Relaxed structures: Ga7P5As2

In Ga7P5As2, one P atom in 15 (site 5 of 5) was replaced by Si or Ge. All runs used one cell of 42 atoms, in which the atoms and the lattice relaxed.

Ga7P5As2 (Cm), relaxed in PBE (VASP):
{"group": "Cm", "cell": {"a": 6.825, "b": 3.94, "c": 22.647, "beta": 95.76}, "sites": [["As", "2a", 0.3211, 0, 0.9635], ["As", "2a", 0.4644, 0, 0.3933], ["Ga", "2a", 0.0009, 0, 0.0027], ["Ga", "2a", 0.071, 0.5, 0.7131], ["Ga", "2a", 0.1442, 0, 0.4325], ["Ga", "2a", 0.2143, 0.5, 0.1429], ["Ga", "2a", 0.2845, 0, 0.8534], ["Ga", "2a", 0.3576, 0.5, 0.5727], ["Ga", "2a", 0.4277, 0, 0.2832], ["P", "2a", 0.0361, 0, 0.1083], ["P", "2a", 0.1063, 0.5, 0.819], ["P", "2a", 0.1794, 0, 0.5382], ["P", "2a", 0.2496, 0.5, 0.2488], ["P", "2a", 0.3929, 0.5, 0.6786]]}

Ga7P5As2 (Cm), relaxed in r2SCAN+D3(BJ) (GPAW):
{"group": "Cm", "cell": {"a": 6.749, "b": 3.896, "c": 22.39, "beta": 95.76}, "sites": [["As", "2a", 0.3212, 0, 0.9635], ["As", "2a", 0.4644, 0, 0.3931], ["Ga", "2a", 0.0008, 0, 0.0023], ["Ga", "2a", 0.0711, 0.5, 0.7132], ["Ga", "2a", 0.144, 0, 0.4319], ["Ga", "2a", 0.2143, 0.5, 0.1429], ["Ga", "2a", 0.2846, 0, 0.8539], ["Ga", "2a", 0.3575, 0.5, 0.5725], ["Ga", "2a", 0.4279, 0, 0.2835], ["P", "2a", 0.0361, 0, 0.1082], ["P", "2a", 0.1064, 0.5, 0.8194], ["P", "2a", 0.1793, 0, 0.5379], ["P", "2a", 0.2497, 0.5, 0.249], ["P", "2a", 0.3929, 0.5, 0.6786]]}

Ga7P5As2 (Cm), relaxed in LDA (CP2K):
{"group": "Cm", "cell": {"a": 6.692, "b": 3.862, "c": 22.207, "beta": 95.76}, "sites": [["As", "2a", 0.3214, 0, 0.9634], ["As", "2a", 0.4643, 0, 0.3932], ["Ga", "2a", 0.0012, 0, 0.0026], ["Ga", "2a", 0.0707, 0.5, 0.7131], ["Ga", "2a", 0.144, 0, 0.4323], ["Ga", "2a", 0.2146, 0.5, 0.1429], ["Ga", "2a", 0.2843, 0, 0.8535], ["Ga", "2a", 0.3573, 0.5, 0.5726], ["Ga", "2a", 0.4281, 0, 0.2833], ["P", "2a", 0.0364, 0, 0.1083], ["P", "2a", 0.1061, 0.5, 0.8191], ["P", "2a", 0.1791, 0, 0.5381], ["P", "2a", 0.2499, 0.5, 0.2489], ["P", "2a", 0.3925, 0.5, 0.6786]]}

Si substituting for P (site 5 of 5) in Ga7P5As2 (Cm), 1 in 15, relaxed in PBE (VASP):
42
Lattice="0.0008 6.8339 -0.0073 5.9196 3.4177 -0.0146 -1.9313 -1.115 -22.5447" pbc="T T T"
As 2.013 3.44 -21.724
As 0.066 6.853 -21.731
As 3.996 6.881 -21.739
Ga 1.998 3.431 -19.214
Ga 0.036 6.852 -19.225
Ga 3.98 6.856 -19.233
P 0.036 4.578 -18.485
Si 3.986 4.579 -18.491
P 2.011 7.993 -18.493
Ga 0.023 4.571 -16.086
Ga 3.963 4.566 -16.086
Ga 1.998 7.985 -16.093
P 0.026 2.293 -15.296
P 1.995 5.711 -15.295
P 3.971 9.123 -15.302
Ga 0.024 2.292 -12.916
Ga 1.985 5.71 -12.919
Ga 3.966 9.115 -12.926
P 0.015 0.015 -12.13
P 1.998 3.431 -12.139
P 3.968 6.84 -12.145
Ga 0.012 0.01 -9.756
Ga 1.987 3.425 -9.763
Ga 3.961 6.84 -9.77
As 0.016 4.566 -8.876
As 3.961 4.565 -8.878
As 1.99 7.982 -8.883
Ga 0.011 4.564 -6.394
Ga 3.956 4.562 -6.397
Ga 1.986 7.979 -6.402
P 0.014 2.286 -5.627
P 3.958 2.285 -5.627
P 1.985 5.702 -5.627
Ga 0.012 2.284 -3.236
Ga 3.957 2.284 -3.233
Ga 1.984 5.702 -3.233
P 0.012 0.012 -2.459
P 1.984 3.423 -2.462
P 3.963 6.839 -2.473
Ga 0.005 0.016 -0.071
Ga 1.967 3.413 -0.073
Ga 3.963 6.83 -0.086

Si substituting for P (site 5 of 5) in Ga7P5As2 (Cm), 1 in 15, relaxed in r2SCAN+D3(BJ) (GPAW):
42
Lattice="0.0005 6.7595 -0.0067 5.8547 3.3802 -0.0135 -1.913 -1.1045 -22.2851" pbc="T T T"
As 1.989 3.401 -21.482
As 0.062 6.778 -21.488
As 3.95 6.804 -21.495
Ga 1.974 3.393 -19.014
Ga 0.035 6.776 -19.024
Ga 3.935 6.781 -19.031
P 0.034 4.527 -18.279
Si 3.94 4.528 -18.282
P 1.987 7.905 -18.285
Ga 0.02 4.519 -15.903
Ga 3.916 4.514 -15.899
Ga 1.973 7.897 -15.91
P 0.024 2.267 -15.119
P 1.968 5.648 -15.118
P 3.924 9.02 -15.124
Ga 0.02 2.265 -12.76
Ga 1.96 5.646 -12.762
Ga 3.919 9.014 -12.768
P 0.012 0.013 -11.981
P 1.973 3.392 -11.99
P 3.921 6.764 -11.995
Ga 0.01 0.009 -9.625
Ga 1.963 3.387 -9.632
Ga 3.916 6.764 -9.638
As 0.014 4.515 -8.77
As 3.916 4.514 -8.772
As 1.966 7.894 -8.777
Ga 0.011 4.514 -6.328
Ga 3.912 4.512 -6.33
Ga 1.964 7.892 -6.335
P 0.013 2.261 -5.566
P 3.915 2.26 -5.565
P 1.963 5.64 -5.565
Ga 0.012 2.26 -3.199
Ga 3.914 2.26 -3.195
Ga 1.963 5.64 -3.195
P 0.012 0.012 -2.428
P 1.963 3.386 -2.431
P 3.92 6.764 -2.442
Ga 0.006 0.016 -0.061
Ga 1.947 3.377 -0.062
Ga 3.92 6.757 -0.075

Si substituting for P (site 5 of 5) in Ga7P5As2 (Cm), 1 in 15, relaxed in LDA (CP2K):
42
Lattice="0.0009 6.6995 -0.0065 5.8033 3.3506 -0.013 -1.8973 -1.0954 -22.097" pbc="T T T"
As 1.968 3.369 -21.292
As 0.06 6.716 -21.297
As 3.913 6.743 -21.304
Ga 3.898 6.721 -18.854
Ga 1.955 3.362 -18.839
Ga 0.033 6.714 -18.847
P 0.031 4.485 -18.122
Si 3.903 4.486 -18.125
P 1.967 7.833 -18.128
Ga 0.02 4.479 -15.769
Ga 3.883 4.475 -15.766
Ga 1.956 7.827 -15.775
P 0.022 2.246 -14.994
P 1.953 5.596 -14.993
P 3.89 8.942 -15
Ga 0.021 2.245 -12.658
Ga 1.944 5.597 -12.66
Ga 3.886 8.934 -12.667
P 0.012 0.013 -11.888
P 1.956 3.362 -11.896
P 3.887 6.704 -11.901
Ga 0.009 0.009 -9.556
Ga 1.947 3.357 -9.563
Ga 3.882 6.704 -9.569
As 0.014 4.475 -8.699
As 3.882 4.474 -8.699
As 1.95 7.824 -8.705
Ga 0.012 4.474 -6.269
Ga 3.879 4.472 -6.27
Ga 1.948 7.822 -6.275
P 0.014 2.241 -5.516
P 3.881 2.24 -5.514
P 1.947 5.59 -5.514
Ga 0.012 2.24 -3.171
Ga 3.88 2.24 -3.167
Ga 1.946 5.59 -3.167
P 0.012 0.012 -2.407
P 1.945 3.356 -2.41
P 3.886 6.704 -2.42
Ga 0.005 0.016 -0.065
Ga 1.928 3.346 -0.066
Ga 3.885 6.696 -0.078

Ge substituting for P (site 5 of 5) in Ga7P5As2 (Cm), 1 in 15, relaxed in PBE (VASP):
42
Lattice="0.0009 6.8415 -0.008 5.9262 3.4215 -0.0159 -1.9298 -1.1142 -22.5597" pbc="T T T"
As 2.02 3.447 -21.752
As 0.073 6.862 -21.762
As 4.005 6.894 -21.77
Ga 0.067 6.845 -19.261
Ga 3.988 6.898 -19.269
Ga 1.974 3.42 -19.247
P 0.039 4.585 -18.494
Ge 3.996 4.587 -18.508
P 2.017 8.003 -18.502
Ga 0.024 4.577 -16.09
Ga 3.966 4.57 -16.06
Ga 2.002 7.995 -16.098
P 0.03 2.298 -15.297
P 1.994 5.72 -15.294
P 3.977 9.129 -15.302
Ga 0.027 2.296 -12.914
Ga 1.987 5.719 -12.916
Ga 3.972 9.123 -12.924
P 0.015 0.017 -12.13
P 2.002 3.436 -12.141
P 3.973 6.847 -12.146
Ga 0.012 0.011 -9.753
Ga 1.99 3.429 -9.762
Ga 3.967 6.847 -9.769
As 0.017 4.572 -8.882
As 3.967 4.571 -8.883
As 1.994 7.991 -8.89
Ga 0.013 4.57 -6.4
Ga 3.961 4.567 -6.403
Ga 1.99 7.988 -6.408
P 0.015 2.289 -5.635
P 3.964 2.288 -5.633
P 1.989 5.709 -5.633
Ga 0.013 2.288 -3.245
Ga 3.963 2.288 -3.241
Ga 1.988 5.709 -3.241
P 0.013 0.014 -2.468
P 1.987 3.428 -2.471
P 3.97 6.846 -2.484
Ga 0.006 0.017 -0.081
Ga 1.971 3.418 -0.081
Ga 3.969 6.839 -0.097

Ge substituting for P (site 5 of 5) in Ga7P5As2 (Cm), 1 in 15, relaxed in r2SCAN+D3(BJ) (GPAW):
42
Lattice="0.0006 6.763 -0.007 5.8578 3.382 -0.014 -1.9125 -1.1042 -22.2981" pbc="T T T"
As 1.993 3.405 -21.502
As 0.066 6.782 -21.51
As 3.955 6.81 -21.517
Ga 3.938 6.806 -19.057
Ga 1.959 3.385 -19.037
Ga 0.054 6.77 -19.05
P 0.036 4.531 -18.287
Ge 3.946 4.533 -18.295
P 1.99 7.91 -18.294
Ga 0.02 4.522 -15.909
Ga 3.916 4.515 -15.886
Ga 1.974 7.9 -15.916
P 0.025 2.269 -15.122
P 1.966 5.652 -15.12
P 3.926 9.021 -15.127
Ga 0.021 2.267 -12.762
Ga 1.96 5.65 -12.763
Ga 3.921 9.017 -12.77
P 0.011 0.014 -11.984
P 1.974 3.394 -11.993
P 3.923 6.766 -11.998
Ga 0.01 0.009 -9.627
Ga 1.965 3.389 -9.635
Ga 3.918 6.767 -9.641
As 0.014 4.518 -8.774
As 3.918 4.516 -8.775
As 1.968 7.898 -8.781
Ga 0.012 4.517 -6.332
Ga 3.915 4.515 -6.333
Ga 1.966 7.896 -6.339
P 0.014 2.263 -5.572
P 3.918 2.261 -5.57
P 1.965 5.643 -5.57
Ga 0.013 2.262 -3.204
Ga 3.917 2.261 -3.199
Ga 1.965 5.643 -3.199
P 0.013 0.013 -2.434
P 1.964 3.388 -2.436
P 3.924 6.768 -2.448
Ga 0.007 0.017 -0.067
Ga 1.95 3.38 -0.067
Ga 3.924 6.761 -0.081

Ge substituting for P (site 5 of 5) in Ga7P5As2 (Cm), 1 in 15, relaxed in LDA (CP2K):
42
Lattice="0.0011 6.7039 -0.0068 5.8073 3.3529 -0.0137 -1.8967 -1.0951 -22.11" pbc="T T T"
As 1.972 3.373 -21.313
As 0.064 6.721 -21.321
As 3.918 6.751 -21.328
Ga 1.939 3.354 -18.864
Ga 0.056 6.708 -18.875
Ga 3.903 6.75 -18.882
P 0.033 4.49 -18.129
Ge 3.91 4.492 -18.14
P 1.971 7.84 -18.136
Ga 0.02 4.482 -15.774
Ga 3.886 4.478 -15.752
Ga 1.958 7.832 -15.78
P 0.025 2.249 -14.997
P 1.953 5.602 -14.995
P 3.894 8.946 -15.002
Ga 0.023 2.247 -12.659
Ga 1.944 5.601 -12.66
Ga 3.889 8.938 -12.667
P 0.011 0.014 -11.889
P 1.958 3.365 -11.899
P 3.89 6.707 -11.903
Ga 0.009 0.009 -9.557
Ga 1.948 3.359 -9.565
Ga 3.885 6.708 -9.571
As 0.014 4.478 -8.703
As 3.884 4.477 -8.702
As 1.952 7.829 -8.71
Ga 0.012 4.478 -6.273
Ga 3.882 4.476 -6.273
Ga 1.95 7.827 -6.28
P 0.015 2.243 -5.522
P 3.884 2.242 -5.519
P 1.948 5.594 -5.519
Ga 0.013 2.242 -3.177
Ga 3.883 2.241 -3.171
Ga 1.948 5.594 -3.171
P 0.012 0.013 -2.414
P 1.946 3.358 -2.416
P 3.89 6.708 -2.427
Ga 0.005 0.017 -0.072
Ga 1.931 3.349 -0.072
Ga 3.889 6.701 -0.085
